Crystal record: Cs2Hg3Hf2S8 (P-1)

This crystal was modelled from Cs2Hg3Sn2S8 (P-1) by replacing Sn by Hf.

How was it computed?
We optimised the atoms and lattice with plane-wave HSE06, keeping the symmetry. For comparison we relaxed it with r2SCAN and the machine-learned potential MACE-MPA-0.

Computing times, on virtual CPUs of a shared Intel Xeon server
Method | k-points | One run
HSE06 | 2×2×2 | 3.3 min on 2 CPUs
r2SCAN | 4×4×3 | 5.4 min on 2 CPUs
r2SCAN+rVV10 | 4×4×3 | 3.9 min on 2 CPUs
HSE12s | 3×3×2 | 3.7 min on 6 CPUs
MACE-MPA-0 | n/a | 1.2 s on 1 CPU
One run is the wall time to compute the 15-atom cell from scratch, at fixed geometry with those k-points, plus any analysis of its bands, orbitals and charges, which differs between methods. Semilocal runs correct the energies, forces and stresses of HSE06 and HSE12s for a coarse k-mesh, and a single run's time leaves them out.

Spin-orbit coupling is left out of the properties listed below, though the crystal holds Hg. The formation energy's elemental references include the S8 molecule. The HSE06 k-mesh is coarse, which can put its gap about 0.1 eV off.

Where are the atoms?
The crystal is triclinic (P-1). Its primitive cell in extended XYZ format, in Å:
15
Lattice="6.797 0.0496 -0.0239 -2.4957 7.8 0.1277 -0.506 -3.1485 8.7988" pbc="T T T"
S -2.252 2.416 8.885
S 6.047 2.285 0.018
S -0.636 3.855 3.473
S 4.431 0.846 5.43
S 0.903 -0.196 3.36
S 2.892 4.897 5.543
S 2.126 -1.675 7.325
S 1.669 6.377 1.577
Hf -0.599 5.869 2.191
Hf 4.395 -1.168 6.712
Cs 0.918 1.899 6.639
Cs 2.877 2.802 2.264
Hg 0 0 0
Hg -1.246 5.37 5.321
Hg 5.042 -0.669 3.582

What is known of its stability?
At 0 K, HSE06 finds no imaginary vibration at the zone centre, though PBEsol in a DFT program finds a vibration that is very soft or unstable.

What does the calculation predict?
Method | Band gap (eV) | Formation energy (eV/atom) | Volume per atom (Å³) | Bulk modulus (GPa)
HSE06 | 3.07 | −1.052 | 31.33 | n/a
r2SCAN | 2.44 | −1.115 | 30.17 | n/a
MACE-MPA-0 | n/a | −0.932 | 32.22 | 10